Relaxed structures: Sn3Si3C4Ge2

In Sn3Si3C4Ge2 at 1 GPa, every Si atom was replaced by Ti, Hf or Pb. Each began in the structure of Sn3Si3C4Ge2, and the atoms and the lattice relaxed at 1 GPa within its symmetry.

Sn3Si3C4Ge2 (P3m1), at 1 GPa, relaxed in r2SCAN:
{"group": "P3m1", "cell": {"a": 3.358, "c": 20.513}, "sites": [["C", "1b", "1/3", "2/3", 0.3452], ["C", "1b", "1/3", "2/3", 0.8795], ["C", "1c", "2/3", "1/3", 0.0279], ["C", "1c", "2/3", "1/3", 0.76], ["Ge", "1a", 0, 0, 0.1767], ["Ge", "1a", 0, 0, 0.6097], ["Si", "1a", 0, 0, 0.7299], ["Si", "1c", "2/3", "1/3", 0.1173], ["Si", "1c", "2/3", "1/3", 0.8509], ["Sn", "1a", 0, 0, 0.3077], ["Sn", "1b", "1/3", "2/3", 0.4555], ["Sn", "1b", "1/3", "2/3", 0.9859]]}

Sn3Si3C4Ge2 (P3m1), at 1 GPa, relaxed in PBEsol:
{"group": "P3m1", "cell": {"a": 3.337, "c": 20.373}, "sites": [["C", "1b", "1/3", "2/3", 0.3496], ["C", "1b", "1/3", "2/3", 0.8774], ["C", "1c", "2/3", "1/3", 0.0269], ["C", "1c", "2/3", "1/3", 0.7572], ["Ge", "1a", 0, 0, 0.1792], ["Ge", "1a", 0, 0, 0.6061], ["Si", "1a", 0, 0, 0.7273], ["Si", "1c", "2/3", "1/3", 0.1169], ["Si", "1c", "2/3", "1/3", 0.849], ["Sn", "1a", 0, 0, 0.3115], ["Sn", "1b", "1/3", "2/3", 0.4608], ["Sn", "1b", "1/3", "2/3", 0.9843]]}

Sn3Ti3C4Ge2 (P3m1), at 1 GPa, relaxed in r2SCAN:
{"group": "P3m1", "cell": {"a": 3.469, "c": 19.852}, "sites": [["C", "1b", "1/3", "2/3", 0.3811], ["C", "1b", "1/3", "2/3", 0.8661], ["C", "1c", "2/3", "1/3", 0.0142], ["C", "1c", "2/3", "1/3", 0.7351], ["Ge", "1a", 0, 0, 0.2063], ["Ge", "1a", 0, 0, 0.5769], ["Sn", "1a", 0, 0, 0.3395], ["Sn", "1b", "1/3", "2/3", 0.49], ["Sn", "1b", "1/3", "2/3", 0.9763], ["Ti", "1a", 0, 0, 0.7092], ["Ti", "1c", "2/3", "1/3", 0.1139], ["Ti", "1c", "2/3", "1/3", 0.8376]]}

Sn3Ti3C4Ge2 (P3m1), at 1 GPa, relaxed in PBEsol:
{"group": "P3m1", "cell": {"a": 3.414, "c": 20.079}, "sites": [["C", "1b", "1/3", "2/3", 0.3789], ["C", "1b", "1/3", "2/3", 0.8676], ["C", "1c", "2/3", "1/3", 0.0155], ["C", "1c", "2/3", "1/3", 0.7374], ["Ge", "1a", 0, 0, 0.205], ["Ge", "1a", 0, 0, 0.5806], ["Sn", "1a", 0, 0, 0.3369], ["Sn", "1b", "1/3", "2/3", 0.4868], ["Sn", "1b", "1/3", "2/3", 0.9758], ["Ti", "1a", 0, 0, 0.7105], ["Ti", "1c", "2/3", "1/3", 0.1134], ["Ti", "1c", "2/3", "1/3", 0.8378]]}

Sn3Hf3C4Ge2 (P3m1), at 1 GPa, relaxed in r2SCAN:
{"group": "P3m1", "cell": {"a": 3.569, "c": 20.36}, "sites": [["C", "1b", "1/3", "2/3", 0.3824], ["C", "1b", "1/3", "2/3", 0.8717], ["C", "1c", "2/3", "1/3", 0.0117], ["C", "1c", "2/3", "1/3", 0.732], ["Ge", "1a", 0, 0, 0.2149], ["Ge", "1a", 0, 0, 0.5661], ["Hf", "1a", 0, 0, 0.7002], ["Hf", "1c", "2/3", "1/3", 0.1156], ["Hf", "1c", "2/3", "1/3", 0.8394], ["Sn", "1a", 0, 0, 0.3444], ["Sn", "1b", "1/3", "2/3", 0.489], ["Sn", "1b", "1/3", "2/3", 0.9788]]}

Sn3Hf3C4Ge2 (P3m1), at 1 GPa, relaxed in PBEsol:
{"group": "P3m1", "cell": {"a": 3.504, "c": 20.683}, "sites": [["C", "1b", "1/3", "2/3", 0.3798], ["C", "1b", "1/3", "2/3", 0.8742], ["C", "1c", "2/3", "1/3", 0.0138], ["C", "1c", "2/3", "1/3", 0.7349], ["Ge", "1a", 0, 0, 0.2135], ["Ge", "1a", 0, 0, 0.5698], ["Hf", "1a", 0, 0, 0.701], ["Hf", "1c", "2/3", "1/3", 0.1155], ["Hf", "1c", "2/3", "1/3", 0.8394], ["Sn", "1a", 0, 0, 0.341], ["Sn", "1b", "1/3", "2/3", 0.4845], ["Sn", "1b", "1/3", "2/3", 0.9787]]}

Sn3Pb3C4Ge2 (P3m1), at 1 GPa, relaxed in r2SCAN:
{"group": "P3m1", "cell": {"a": 3.646, "c": 22.152}, "sites": [["C", "1b", "1/3", "2/3", 0.4025], ["C", "1b", "1/3", "2/3", 0.8643], ["C", "1c", "2/3", "1/3", 0.725], ["C", "1c", "2/3", "1/3", 0.9936], ["Ge", "1a", 0, 0, 0.2437], ["Ge", "1a", 0, 0, 0.5655], ["Pb", "1a", 0, 0, 0.69], ["Pb", "1c", "2/3", "1/3", 0.1011], ["Pb", "1c", "2/3", "1/3", 0.8302], ["Sn", "1a", 0, 0, 0.3661], ["Sn", "1b", "1/3", "2/3", 0.4989], ["Sn", "1b", "1/3", "2/3", 0.9651]]}

Sn3Pb3C4Ge2 (P3m1), at 1 GPa, relaxed in PBEsol:
{"group": "P3m1", "cell": {"a": 3.62, "c": 21.897}, "sites": [["C", "1b", "1/3", "2/3", 0.3978], ["C", "1b", "1/3", "2/3", 0.8672], ["C", "1c", "2/3", "1/3", 0.7268], ["C", "1c", "2/3", "1/3", 0.9976], ["Ge", "1a", 0, 0, 0.2367], ["Ge", "1a", 0, 0, 0.5651], ["Pb", "1a", 0, 0, 0.6912], ["Pb", "1c", "2/3", "1/3", 0.1063], ["Pb", "1c", "2/3", "1/3", 0.8325], ["Sn", "1a", 0, 0, 0.3611], ["Sn", "1b", "1/3", "2/3", 0.4951], ["Sn", "1b", "1/3", "2/3", 0.9688]]}
